Computed properties of Ag2HgSn (F-43m)

Ag2HgSn was derived from Na2HgSn (F-43m) by replacing Na by Ag.

Structure relaxed by PBEsol in the program VASP. Relaxed separately: the machine-learned potential PET-OMAD-S and r2SCAN (GPAW).

Computing times, on virtual CPUs of a shared server
Method | k-points | One run
PBEsol (VASP) | 9×9×9 | not given
r2SCAN (GPAW) | 9×9×9 | 2.5 min on 2 CPUs
PET-OMAD-S | n/a | under 1 s on 1 CPU
One run is the wall time to compute the 4-atom cell from scratch, at fixed geometry with those k-points, plus any analysis of its bands, orbitals and charges, which differs between methods.

A machine-learned potential finds that this structure, once disturbed, distorts and gains at least 69 meV per atom. The density of states is a broadened average over interpolated bands, and can be 20% or more from the value at the Fermi level itself. PBEsol: This metal's shear constants change too much with the k-mesh or smearing to give. The Fermi velocity is from interpolated bands, which at times puts it 10 to 20% too low.

Property | PBEsol | PET-OMAD-S | r2SCAN
Formation energy (eV/atom) | 0.097 | 0.092 | 0.183
Volume per atom (Å³) | 20.22 | 20.03 | 21.09
Density of states at E_F (states/eV per atom) | 0.41 | n/a | 0.40
Highest phonon at Γ (cm⁻¹) | 100 | 99 | n/a
Mean Fermi velocity (10⁵ m/s) | 10.0 | n/a | 10.0

It has no band gap in PBEsol.

At 0 K, PBEsol finds it unstable against strain, though PBEsol in the program GPAW finds no imaginary vibration at the zone centre. In PBEsol it is unstable against its elements.

data_Ag2HgSn
_symmetry_space_group_name_H-M 'F-43m'
_symmetry_Int_Tables_number 216
_cell_length_a 6.865
_cell_length_b 6.865
_cell_length_c 6.865
_cell_angle_alpha 90
_cell_angle_beta 90
_cell_angle_gamma 90
loop_
_atom_site_label
_atom_site_fract_x
_atom_site_fract_y
_atom_site_fract_z
Ag1 0.25 0.25 0.25
Ag2 0 0 0.5
Sn1 0 0 0
Hg1 0.25 0.25 0.75